Relaxed structures: Rb2LiCdF6

Biaxial strain was applied to Rb2LiCdF6 in the (001) plane. Positive strain is tensile. The atoms and the rest of the lattice relaxed, so that the only stress is the imposed one.

Rb2LiCdF6 (Fm-3m), relaxed in LDA (Quantum ESPRESSO):
{"group": "Fm-3m", "cell": {"a": 8.183}, "sites": [["Cd", "4b", 0, 0, 0.5], ["F", "24e", 0, 0, 0.2423], ["Li", "4a", 0, 0, 0], ["Rb", "8c", 0.25, 0.25, 0.25]]}

Rb2LiCdF6 (Fm-3m), relaxed in optB88-vdW (SIESTA):
{"group": "Fm-3m", "cell": {"a": 8.476}, "sites": [["Cd", "4b", 0, 0, 0.5], ["F", "24e", 0, 0, 0.2426], ["Li", "4a", 0, 0, 0], ["Rb", "8c", 0.25, 0.25, 0.25]]}

Rb2LiCdF6 (Fm-3m), -1% biaxial strain in the (001) plane, relaxed in r2SCAN (VASP):
{"group": "I4/mmm", "cell": {"a": 5.877, "c": 8.482}, "sites": [["Cd", "2b", 0, 0, 0.5], ["F", "4e", 0, 0, 0.2458], ["F", "8h", 0.242, 0.242, 0], ["Li", "2a", 0, 0, 0], ["Rb", "4d", 0, 0.5, 0.25]]}

Rb2LiCdF6 (Fm-3m), -1% biaxial strain in the (001) plane, relaxed in PBEsol (VASP):
{"group": "I4/mmm", "cell": {"a": 5.88, "c": 8.489}, "sites": [["Cd", "2b", 0, 0, 0.5], ["F", "4e", 0, 0, 0.2467], ["F", "8h", 0.2426, 0.2426, 0], ["Li", "2a", 0, 0, 0], ["Rb", "4d", 0, 0.5, 0.25]]}

Rb2LiCdF6 (Fm-3m), -1% biaxial strain in the (001) plane, relaxed in optB88-vdW (SIESTA):
{"group": "I4/mmm", "cell": {"a": 5.934, "c": 8.558}, "sites": [["Cd", "2b", 0, 0, 0.5], ["F", "4e", 0, 0, 0.2448], ["F", "8h", 0.2411, 0.2411, 0], ["Li", "2a", 0, 0, 0], ["Rb", "4d", 0, 0.5, 0.25]]}

Rb2LiCdF6 (Fm-3m), -0.5% biaxial strain in the (001) plane, relaxed in r2SCAN (VASP):
{"group": "I4/mmm", "cell": {"a": 5.907, "c": 8.438}, "sites": [["Cd", "2b", 0, 0, 0.5], ["F", "4e", 0, 0, 0.2447], ["F", "8h", 0.2428, 0.2428, 0], ["Li", "2a", 0, 0, 0], ["Rb", "4d", 0, 0.5, 0.25]]}

Rb2LiCdF6 (Fm-3m), -0.5% biaxial strain in the (001) plane, relaxed in PBEsol (VASP):
{"group": "I4/mmm", "cell": {"a": 5.91, "c": 8.443}, "sites": [["Cd", "2b", 0, 0, 0.5], ["F", "4e", 0, 0, 0.2455], ["F", "8h", 0.2434, 0.2434, 0], ["Li", "2a", 0, 0, 0], ["Rb", "4d", 0, 0.5, 0.25]]}

Rb2LiCdF6 (Fm-3m), -0.5% biaxial strain in the (001) plane, relaxed in optB88-vdW (SIESTA):
{"group": "I4/mmm", "cell": {"a": 5.964, "c": 8.513}, "sites": [["Cd", "2b", 0, 0, 0.5], ["F", "4e", 0, 0, 0.2435], ["F", "8h", 0.2419, 0.2419, 0], ["Li", "2a", 0, 0, 0], ["Rb", "4d", 0, 0.5, 0.25]]}

Rb2LiCdF6 (Fm-3m), +0.5% biaxial strain in the (001) plane, relaxed in r2SCAN (VASP):
{"group": "I4/mmm", "cell": {"a": 5.966, "c": 8.355}, "sites": [["Cd", "2b", 0, 0, 0.5], ["F", "4e", 0, 0, 0.2426], ["F", "8h", 0.2446, 0.2446, 0], ["Li", "2a", 0, 0, 0], ["Rb", "4d", 0, 0.5, 0.25]]}

Rb2LiCdF6 (Fm-3m), +0.5% biaxial strain in the (001) plane, relaxed in PBEsol (VASP):
{"group": "I4/mmm", "cell": {"a": 5.969, "c": 8.358}, "sites": [["Cd", "2b", 0, 0, 0.5], ["F", "4e", 0, 0, 0.2432], ["F", "8h", 0.2453, 0.2453, 0], ["Li", "2a", 0, 0, 0], ["Rb", "4d", 0, 0.5, 0.25]]}

Rb2LiCdF6 (Fm-3m), +1% biaxial strain in the (001) plane, relaxed in r2SCAN (VASP):
{"group": "I4/mmm", "cell": {"a": 5.996, "c": 8.316}, "sites": [["Cd", "2b", 0, 0, 0.5], ["F", "4e", 0, 0, 0.2415], ["F", "8h", 0.2455, 0.2455, 0], ["Li", "2a", 0, 0, 0], ["Rb", "4d", 0, 0.5, 0.25]]}

Rb2LiCdF6 (Fm-3m), +1% biaxial strain in the (001) plane, relaxed in PBEsol (VASP):
{"group": "I4/mmm", "cell": {"a": 5.999, "c": 8.318}, "sites": [["Cd", "2b", 0, 0, 0.5], ["F", "4e", 0, 0, 0.2421], ["F", "8h", 0.2462, 0.2462, 0], ["Li", "2a", 0, 0, 0], ["Rb", "4d", 0, 0.5, 0.25]]}

Rb2LiCdF6 (Fm-3m), +1% biaxial strain in the (001) plane, relaxed in LDA (Quantum ESPRESSO):
{"group": "I4/mmm", "cell": {"a": 5.843, "c": 8.109}, "sites": [["Cd", "2b", 0, 0, 0.5], ["F", "4e", 0, 0, 0.2407], ["F", "8h", 0.2439, 0.2439, 0], ["Li", "2a", 0, 0, 0], ["Rb", "4d", 0, 0.5, 0.25]]}

Rb2LiCdF6 (Fm-3m), +1% biaxial strain in the (001) plane, relaxed in optB88-vdW (SIESTA):
{"group": "I4/mmm", "cell": {"a": 6.053, "c": 8.417}, "sites": [["Cd", "2b", 0, 0, 0.5], ["F", "4e", 0, 0, 0.2411], ["F", "8h", 0.2443, 0.2443, 0], ["Li", "2a", 0, 0, 0], ["Rb", "4d", 0, 0.5, 0.25]]}

Rb2LiCdF6 (Fm-3m), +1% biaxial strain in the (001) plane, other dimensions held, relaxed in r2SCAN (VASP):
{"group": "I4/mmm", "cell": {"a": 5.996, "c": 8.395}, "sites": [["Cd", "2b", 0, 0, 0.5], ["F", "4e", 0, 0, 0.2431], ["F", "8h", 0.2453, 0.2453, 0], ["Li", "2a", 0, 0, 0], ["Rb", "4d", 0, 0.5, 0.25]]}

Rb2LiCdF6 (Fm-3m), +1% biaxial strain in the (001) plane, other dimensions held, relaxed in PBEsol (VASP):
{"group": "I4/mmm", "cell": {"a": 5.999, "c": 8.4}, "sites": [["Cd", "2b", 0, 0, 0.5], ["F", "4e", 0, 0, 0.2438], ["F", "8h", 0.246, 0.246, 0], ["Li", "2a", 0, 0, 0], ["Rb", "4d", 0, 0.5, 0.25]]}

Rb2LiCdF6 (Fm-3m), +1% biaxial strain in the (001) plane, other dimensions held, relaxed in optB88-vdW (SIESTA):
{"group": "I4/mmm", "cell": {"a": 6.053, "c": 8.476}, "sites": [["Cd", "2b", 0, 0, 0.5], ["F", "4e", 0, 0, 0.242], ["F", "8h", 0.2442, 0.2442, 0], ["Li", "2a", 0, 0, 0], ["Rb", "4d", 0, 0.5, 0.25]]}
